Relaxed structures: ScZnIn2

One point defect at a time was put into ScZnIn2: Zn vacancy; In vacancy; H interstitial. The perfect cell has 32 atoms. Its lattice was held, and the atoms relaxed.

ScZnIn2 (Cmcm), relaxed in PBEsol:
{"group": "Cmcm", "cell": {"a": 6.176, "b": 10.397, "c": 4.964}, "sites": [["In", "8g", 0.2409, 0.4136, 0.75], ["Sc", "4c", 0, 0.1653, 0.75], ["Zn", "4c", 0, 0.3309, 0.25]]}

A neutral Zn vacancy in ScZnIn2 (Cmcm), 32-atom cell, relaxed in r2SCAN:
{"group": "Fmm2", "cell": {"a": 10.023, "b": 12.44, "c": 20.978}, "sites": [["In", "8c", 0, 0.1194, 0.0829], ["In", "8c", 0, 0.1212, 0.5828], ["In", "8c", 0, 0.1272, 0.8284], ["In", "8c", 0, 0.1307, 0.3328], ["In", "16e", 0.244, 0.1188, 0.6692], ["In", "16e", 0.2481, 0.13, 0.9181], ["Sc", "4a", 0, 0, 0.4584], ["Sc", "4a", 0, 0, 0.9574], ["Sc", "8b", 0.25, 0.25, 0.0427], ["Sc", "8c", 0, 0.2449, 0.2071], ["Sc", "8d", 0.2469, 0, 0.2929], ["Zn", "4a", 0, 0, 0.209], ["Zn", "8b", 0.25, 0.25, 0.2896], ["Zn", "8c", 0, 0.2493, 0.9589], ["Zn", "8d", 0.2498, 0, 0.5402]]}

A neutral Zn vacancy in ScZnIn2 (Cmcm), 32-atom cell, relaxed in PBEsol:
{"group": "Fmm2", "cell": {"a": 9.928, "b": 12.352, "c": 20.793}, "sites": [["In", "8c", 0, 0.1196, 0.0826], ["In", "8c", 0, 0.1212, 0.5827], ["In", "8c", 0, 0.1265, 0.8275], ["In", "8c", 0, 0.1312, 0.333], ["In", "16e", 0.2436, 0.1189, 0.6695], ["In", "16e", 0.2478, 0.1299, 0.9182], ["Sc", "4a", 0, 0, 0.4582], ["Sc", "4a", 0, 0, 0.957], ["Sc", "8b", 0.25, 0.25, 0.0429], ["Sc", "8c", 0, 0.2442, 0.2069], ["Sc", "8d", 0.2456, 0, 0.2932], ["Zn", "4a", 0, 0, 0.209], ["Zn", "8b", 0.25, 0.25, 0.2898], ["Zn", "8c", 0, 0.2493, 0.959], ["Zn", "8d", 0.2499, 0, 0.5401]]}

A neutral In vacancy in ScZnIn2 (Cmcm), 32-atom cell, relaxed in r2SCAN:
31
Lattice="-6.2201 0 -5.0113 6.2201 0 -5.0113 0 -10.489 5.0113" pbc="T T T"
Sc 0.008 -1.722 -8.778
Zn -0.005 -3.439 -6.264
In -1.621 -0.902 -6.264
In 1.781 -0.883 -6.264
In -1.659 -9.697 -3.893
In 1.563 -9.562 -3.783
Zn -0.013 -7.025 -3.757
Sc 3.128 -6.988 -3.776
In 1.497 -4.341 -3.77
In 4.72 -4.3 -3.783
Zn 3.151 -1.758 -3.802
Sc -3.092 -6.988 -3.74
In -4.723 -4.341 -3.747
In -1.5 -4.3 -3.734
Zn -3.069 -1.758 -3.715
Sc 0.008 -1.722 -3.75
Sc -0.009 -8.782 -1.253
Zn -3.036 -8.747 -1.253
Zn 3.116 -8.683 -1.253
In -4.725 -6.155 -1.253
In -1.489 -6.164 -1.253
In 1.495 -6.149 -1.253
In 4.725 -6.111 -1.253
Sc -3.092 -3.502 -1.253
Sc 3.099 -3.514 -1.253
Zn -0.025 -3.426 -1.253
In 1.533 -0.936 -1.253
In 1.563 -9.562 1.277
Zn -0.013 -7.025 1.252
In -1.659 -9.697 1.388
Sc -0.045 -8.743 3.758

A neutral In vacancy in ScZnIn2 (Cmcm), 32-atom cell, relaxed in PBEsol:
31
Lattice="-6.1758 0 -4.9642 6.1758 0 -4.9642 0 -10.3966 4.9642" pbc="T T T"
Sc 0.009 -1.706 -8.689
Zn 0.005 -3.405 -6.205
In -1.609 -0.894 -6.205
In 1.781 -0.871 -6.205
In -1.647 -9.611 -3.859
In 1.547 -9.473 -3.751
Zn 3.128 -1.749 -3.762
Zn -0.017 -6.964 -3.722
Sc -3.07 -6.924 -3.711
Sc 3.106 -6.924 -3.735
In -4.687 -4.301 -3.712
In -1.488 -4.264 -3.702
In 1.489 -4.301 -3.734
In 4.688 -4.264 -3.744
Zn -3.048 -1.749 -3.685
Sc 0.009 -1.706 -3.721
Zn -3.018 -8.668 -1.241
Sc -0.008 -8.707 -1.241
Zn 3.091 -8.607 -1.241
In -4.686 -6.106 -1.241
In -1.481 -6.112 -1.241
In 1.484 -6.095 -1.241
In 4.692 -6.06 -1.241
Sc -3.066 -3.472 -1.241
Sc 3.078 -3.484 -1.241
Zn -0.032 -3.389 -1.241
In 1.516 -0.929 -1.241
Zn -0.017 -6.964 1.24
In 1.547 -9.473 1.269
In -1.647 -9.611 1.377
Sc -0.048 -8.668 3.723

A neutral H interstitial in ScZnIn2 (Cmcm), 32-atom cell, relaxed in r2SCAN:
33
Lattice="-6.2201 0 -5.0113 6.2201 0 -5.0113 0 -10.489 5.0113" pbc="T T T"
Sc 0.209 -1.766 -8.629
Zn -0.028 -3.521 -6.252
In -1.557 -0.902 -6.325
In 1.699 -0.729 -6.059
Zn -2.916 -1.723 -3.96
In -4.757 -4.481 -3.908
In 4.71 -4.269 -3.862
In -1.573 -9.601 -3.764
In 1.655 -9.551 -3.768
Sc -3.07 -6.984 -3.827
Zn 0.026 -7.012 -3.79
Sc 3.155 -6.96 -3.845
In -1.492 -4.34 -3.816
In 1.525 -4.32 -3.828
Zn 3.146 -1.792 -3.757
Sc 0.013 -1.729 -3.768
H -4.175 -2.15 -2.766
In 1.529 -6.179 -1.364
Sc -3.205 -3.416 -1.449
Zn -3.068 -8.7 -1.271
Sc 0.013 -8.746 -1.253
Zn 3.167 -8.692 -1.302
In -4.694 -6.133 -1.31
In -1.478 -6.101 -1.318
In 4.758 -6.135 -1.326
Sc 3.134 -3.525 -1.321
Zn 0.021 -3.438 -1.288
In -1.534 -0.918 -1.197
In 1.626 -0.921 -1.235
Zn 0 -7.022 1.217
In -1.591 -9.586 1.267
In 1.621 -9.523 1.352
Sc 0.018 -8.728 3.784

A neutral H interstitial in ScZnIn2 (Cmcm), 32-atom cell, relaxed in PBEsol:
33
Lattice="-6.1758 0 -4.9642 6.1758 0 -4.9642 0 -10.3966 4.9642" pbc="T T T"
Sc 0.186 -1.744 -8.571
In -1.545 -0.89 -6.263
Zn -0.027 -3.478 -6.193
In 1.677 -0.732 -6.033
In -4.715 -4.429 -3.865
Zn -2.898 -1.701 -3.897
Sc -3.045 -6.913 -3.781
Zn 0.027 -6.948 -3.757
Sc 3.132 -6.895 -3.805
In -1.482 -4.294 -3.776
In 1.514 -4.279 -3.785
In 4.68 -4.235 -3.813
In -1.56 -9.51 -3.736
In 1.646 -9.472 -3.73
Zn 3.124 -1.768 -3.726
Sc 0.02 -1.707 -3.736
H -4.193 -2.212 -2.742
Sc -3.172 -3.4 -1.412
Zn -3.044 -8.623 -1.258
Zn 3.148 -8.609 -1.281
In -4.66 -6.081 -1.293
In 1.523 -6.125 -1.347
In 4.722 -6.084 -1.309
In -1.463 -6.048 -1.3
Sc 3.113 -3.489 -1.306
Zn 0.027 -3.408 -1.277
Sc 0.014 -8.666 -1.249
In -1.528 -0.912 -1.204
In 1.621 -0.908 -1.23
In -1.57 -9.489 1.25
Zn 0.001 -6.96 1.206
In 1.614 -9.436 1.323
Sc 0.024 -8.657 3.746
